Relaxed structures: SbGa3Se4Te2

In SbGa3Se4Te2, a fraction x of the Te atoms was replaced by S. Every composition used one cell of 10 atoms with 2 of these sites, and the atoms and the lattice relaxed.

SbGa3Se4TeS (Cm), unstable to distortion according to a learned potential, relaxed in PBEsol:
{"group": "Cm", "cell": {"a": 13.231, "b": 3.926, "c": 12.135, "beta": 121.42}, "sites": [["Ga", "2a", 0.1379, 0, 0.5911], ["Ga", "2a", 0.1799, 0, 0.082], ["Ga", "2a", 0.3569, 0.5, 0.9543], ["S", "2a", 0.3636, 0, 0.269], ["Sb", "2a", 0.2949, 0.5, 0.3654], ["Se", "2a", 0.0429, 0, 0.1521], ["Se", "2a", 0.1427, 0.5, 0.4767], ["Se", "2a", 0.1696, 0.5, 0.9506], ["Se", "2a", 0.4625, 0.5, 0.6009], ["Te", "2a", 0.3491, 0, 0.8079]]}

SbGa3Se4TeS (Cm), unstable to distortion according to a learned potential, relaxed in r2SCAN:
{"group": "Cm", "cell": {"a": 13.465, "b": 3.953, "c": 12.474, "beta": 121.47}, "sites": [["Ga", "2a", 0.1387, 0, 0.5889], ["Ga", "2a", 0.1803, 0, 0.0836], ["Ga", "2a", 0.355, 0.5, 0.9506], ["S", "2a", 0.3587, 0, 0.2705], ["Sb", "2a", 0.2989, 0.5, 0.37], ["Se", "2a", 0.0384, 0, 0.1412], ["Se", "2a", 0.1463, 0.5, 0.4817], ["Se", "2a", 0.1765, 0.5, 0.9602], ["Se", "2a", 0.465, 0.5, 0.5964], ["Te", "2a", 0.3422, 0, 0.8068]]}

SbGa3Se4S2 (Cm), unstable to distortion according to a learned potential, relaxed in PBEsol:
{"group": "Cm", "cell": {"a": 13.217, "b": 3.795, "c": 11.95, "beta": 123.01}, "sites": [["Ga", "2a", 0.0449, 0.5, 0.3929], ["Ga", "2a", 0.1026, 0, 0.9282], ["Ga", "2a", 0.406, 0.5, 0.0602], ["S", "2a", 0.0147, 0.5, 0.1808], ["S", "2a", 0.1003, 0, 0.7334], ["Sb", "2a", 0.4323, 0, 0.6316], ["Se", "2a", 0.1666, 0, 0.5102], ["Se", "2a", 0.224, 0.5, 0.0683], ["Se", "2a", 0.3623, 0, 0.3878], ["Se", "2a", 0.3962, 0.5, 0.8565]]}

SbGa3Se4S2 (Cm), unstable to distortion according to a learned potential, relaxed in r2SCAN:
{"group": "Cm", "cell": {"a": 13.458, "b": 3.823, "c": 12.207, "beta": 122.78}, "sites": [["Ga", "2a", 0.0904, 0, 0.9359], ["Ga", "2a", 0.3979, 0.5, 0.073], ["Ga", "2a", 0.4537, 0, 0.6053], ["S", "2a", 0.4065, 0.5, 0.2684], ["S", "2a", 0.4895, 0, 0.8161], ["Sb", "2a", 0.0691, 0.5, 0.3732], ["Se", "2a", 0.0971, 0, 0.1328], ["Se", "2a", 0.1326, 0.5, 0.6084], ["Se", "2a", 0.2771, 0, 0.9416], ["Se", "2a", 0.3361, 0.5, 0.4953]]}
